Computed properties of HfTaNbIr (F-43m)

The starting structure is a calculated one from the Alexandria database (agm001383975).

Method
r2SCAN: meta-GGA DFT (our DFT code), gave the structure
HSE06: hybrid DFT (our DFT code), relaxed for itself

Computing times, on virtual CPUs of a shared AMD EPYC server
Method | k-points | One run
r2SCAN (our DFT code) | 11×11×11 | 42 s on 1 CPU
OFR2 (VASP) | 11×11×11 | not given
rSCAN (VASP) | 11×11×11 | not given
HSE06 (our DFT code) | 9×9×9 | 53 s on 6 CPUs
HSEsol+SOC (our DFT code) | 9×9×9 | 2.4 min on 16 CPUs
RPA@r2SCAN (VASP) | n/a | not given
PBEsol+DMFT (w2dynamics) | 16×16×16 | not given
One run is the wall time to compute the 4-atom cell from scratch, at fixed geometry with those k-points, plus any analysis of its bands, orbitals and charges, which differs between methods. The RPA's time for a cell covers about twenty starts of its program, on the primitive cell and several k-meshes, which count as one run. DMFT's k-points and times are for primitive cells, which can have fewer atoms, and one run covers its bands and all the iterations of its loop.

The plasma energy is the unscreened one, from the bands' slopes on the Fermi surface, which was sampled on a fine grid of its own, and not on the k-mesh. It is not the plasmon's energy, which is shifted by transitions between bands. Among metals that have been measured, Drude fits to optical data mostly come within 10% of such values for simple and noble metals. They are up to about 40% lower for transition metals and their compounds, and lower still for strongly correlated ones. Spin-orbit coupling can matter with Hf, Ir and Ta: in tests on metals with 5d elements, it lowered the plasma energy by 5% typically and 17% at most. The resistivity is only the part that phonons cause in a perfect, ordered crystal, by the Boltzmann equation with harmonic phonons and no thermal expansion. In tests, half of 74 compounds measured 1.1 to 2 times r2SCAN's value, or 1.2 to 2.1 times PBEsol's, in part from their defects. A quarter measured more, carbides often several times as much, and a few about a third less than was computed. Spin-orbit coupling is left out, and can matter with Hf or Ir or Ta: in tests with Ta, W, Re, Ir and Pt, leaving it out put the resistivity 4 to 36% low. HSE06 tends to make a metal's bands too wide and its moments too large, so a GGA is often nearer to measurement.

Properties
Formation energy (eV/atom): r2SCAN gives −0.476, HSE06 gives −0.500
Volume per atom (Å³): r2SCAN gives 17.25, HSE06 gives 17.19
Resistivity from phonons at 300 K (mean over directions), in μΩ cm: r2SCAN gives 23.4
Drude plasma energy (mean over directions), in eV: r2SCAN gives 4.81

It has no band gap in r2SCAN. It has none in HSE06 or HSEsol+SOC either. Dynamical mean-field theory (PBEsol+DMFT in w2dynamics; U = 3 eV and J = 0.48 eV on Nb d) describes the paramagnet at 600 K. Such results depend on U and J. The paramagnet is a Fermi liquid. It has a mass enhancement of 1.1 and no large unscreened d moment.

Stability
At 0 K, r2SCAN finds no imaginary vibration in a supercell of 256 atoms. The RPA's numerical error is about 5 meV per atom in a crystal with a clear gap and 15 in one without, or at times three times that, so it doesn't resolve smaller differences. In RPA@r2SCAN (VASP), at the r2SCAN geometry, this crystal's formation energy from the elements is −0.456 eV/atom.

Structure
The crystal is cubic (F-43m). Its primitive cell in fractional coordinates:
a, b, c = 4.604, 4.604, 4.604 Å; α, β, γ = 60°, 60°, 60°
Nb 0.75 0.75 0.75
Hf 0 0 0
Ta 0.5 0.5 0.5
Ir 0.25 0.25 0.25